Relaxed structures: W2MoVO8

Films of W2MoVO8 with (010) faces were cut to different thicknesses. Each has the bulk's composition, and bare surfaces. Indices refer to the conventional cell of the ordered crystal (Cmm2). The in-plane lattice was held at the bulk's, and all atoms relaxed.

W2MoVO8 (Cmm2), relaxed in PBEsol:
{"group": "Cmm2", "cell": {"a": 6.785, "b": 6.802, "c": 5.524}, "sites": [["Mo", "2b", 0, 0.5, 0.7691], ["O", "4d", 0.2012, 0, 0.7533], ["O", "4d", 0.2174, 0, 0.2547], ["O", "4e", 0, 0.2743, 0.9991], ["O", "4e", 0, 0.2924, 0.4922], ["V", "2a", 0, 0, 0.0238], ["W", "2a", 0, 0, 0.4898], ["W", "2b", 0, 0.5, 0.2184]]}

The (010) surface of W2MoVO8 (Cmm2), 3.4 Å film, spin-polarized, relaxed in PBEsol (doubtful):
12
Lattice="6.7855 0 0 0 5.5232 0 0 0 16.0705" pbc="T T F"
O 0 0.082 6.728
O 0 2.783 6.726
O 2.068 1.329 8.035
O 4.717 1.329 8.035
W 0 1.478 8.035
W 3.393 2.834 8.035
O 1.932 4.037 8.035
O 4.853 4.037 8.035
Mo 0 4.251 8.035
V 3.393 5.352 8.035
O 0 0.082 9.343
O 0 2.783 9.344

The (010) surface of W2MoVO8 (Cmm2), 6.8 Å film, spin-polarized, relaxed in r2SCAN:
24
Lattice="6.8023 0 0 0 5.5433 0 0 0 19.4717" pbc="T T F"
O 0 0.007 6.22
O 0 2.741 6.505
W 0 1.194 7.617
Mo 0 4.252 7.766
O 1.991 1.427 7.907
O 4.811 1.427 7.907
O 2.082 4.139 7.949
O 4.72 4.139 7.949
V 3.401 0.063 8.329
W 3.401 2.743 8.393
O 0 0.051 9.291
O 0 2.764 9.295
O 3.401 0.051 10.18
O 3.401 2.764 10.177
V 0 0.063 11.143
W 0 2.743 11.078
O 1.319 4.139 11.523
O 5.484 4.139 11.523
O 1.41 1.427 11.564
O 5.392 1.427 11.564
Mo 3.401 4.252 11.705
W 3.401 1.194 11.855
O 3.401 2.741 12.967
O 3.401 0.007 13.251

The (010) surface of W2MoVO8 (Cmm2), 6.8 Å film, spin-polarized, relaxed in PBEsol:
24
Lattice="6.7855 0 0 0 5.5232 0 0 0 19.4717" pbc="T T F"
O 0 5.501 6.261
O 0 2.731 6.505
W 0 1.217 7.644
Mo 0 4.242 7.784
O 1.99 1.387 7.935
O 4.796 1.387 7.935
O 2.079 4.147 7.985
O 4.707 4.147 7.985
V 3.393 0.095 8.367
W 3.393 2.713 8.384
O 0 0.057 9.326
O 0 2.754 9.282
O 3.393 0.057 10.145
O 3.393 2.754 10.19
V 0 0.095 11.105
W 0 2.713 11.088
O 1.403 1.387 11.536
O 5.383 1.387 11.536
O 1.314 4.147 11.487
O 5.471 4.147 11.487
Mo 3.393 4.242 11.688
W 3.393 1.217 11.828
O 3.393 2.731 12.967
O 3.393 5.501 13.211

The (010) surface of W2MoVO8 (Cmm2), 10.2 Å film, spin-polarized, relaxed in r2SCAN:
36
Lattice="6.8023 0 0 0 5.5433 0 0 0 22.8729" pbc="T T F"
O 0 0.021 6.411
O 0 2.745 6.676
W 0 1.217 7.805
O 2.094 4.122 7.831
O 4.709 4.122 7.831
O 1.964 1.441 7.888
O 4.838 1.441 7.888
V 3.401 0.085 8.035
Mo 0 4.227 7.964
W 3.401 2.725 8.241
O 0 0.049 9.432
O 0 2.768 9.478
O 3.401 5.538 9.888
O 3.401 2.732 10.04
V 0 0.073 11.436
W 3.401 1.15 11.436
O 1.501 1.428 11.436
O 5.301 1.428 11.436
W 0 2.734 11.436
O 1.391 4.173 11.436
O 5.412 4.173 11.436
Mo 3.401 4.297 11.436
O 3.401 2.732 12.832
O 3.401 5.538 12.985
O 0 0.049 13.441
O 0 2.768 13.395
W 3.401 2.725 14.632
V 3.401 0.085 14.838
Mo 0 4.227 14.909
O 1.964 1.441 14.985
O 4.838 1.441 14.985
O 2.094 4.122 15.041
O 4.709 4.122 15.041
W 0 1.217 15.067
O 0 2.745 16.197
O 0 0.021 16.462

The (010) surface of W2MoVO8 (Cmm2), 10.2 Å film, spin-polarized, relaxed in PBEsol (doubtful):
36
Lattice="6.7855 0 0 0 5.5232 0 0 0 22.8729" pbc="T T F"
O 0 5.483 6.476
O 0 2.733 6.701
W 0 1.217 7.867
O 1.943 1.406 7.941
O 4.842 1.406 7.941
O 2.083 4.152 7.912
O 4.703 4.152 7.912
Mo 0 4.201 7.99
V 3.393 0.142 8.107
W 3.393 2.689 8.215
O 0 2.758 9.448
O 0 0.05 9.494
O 3.393 5.519 9.895
O 3.393 2.718 10.043
V 0 0.089 11.436
W 3.393 1.175 11.436
O 1.482 1.41 11.436
O 5.303 1.41 11.436
W 0 2.699 11.436
O 1.366 4.183 11.436
O 5.419 4.183 11.436
Mo 3.393 4.255 11.436
O 3.393 2.718 12.83
O 3.393 5.519 12.978
O 0 0.05 13.379
O 0 2.758 13.425
W 3.393 2.689 14.657
V 3.393 0.142 14.766
O 1.943 1.406 14.932
O 4.842 1.406 14.932
Mo 0 4.201 14.882
W 0 1.217 15.006
O 2.083 4.152 14.961
O 4.703 4.152 14.961
O 0 2.733 16.172
O 0 5.483 16.397
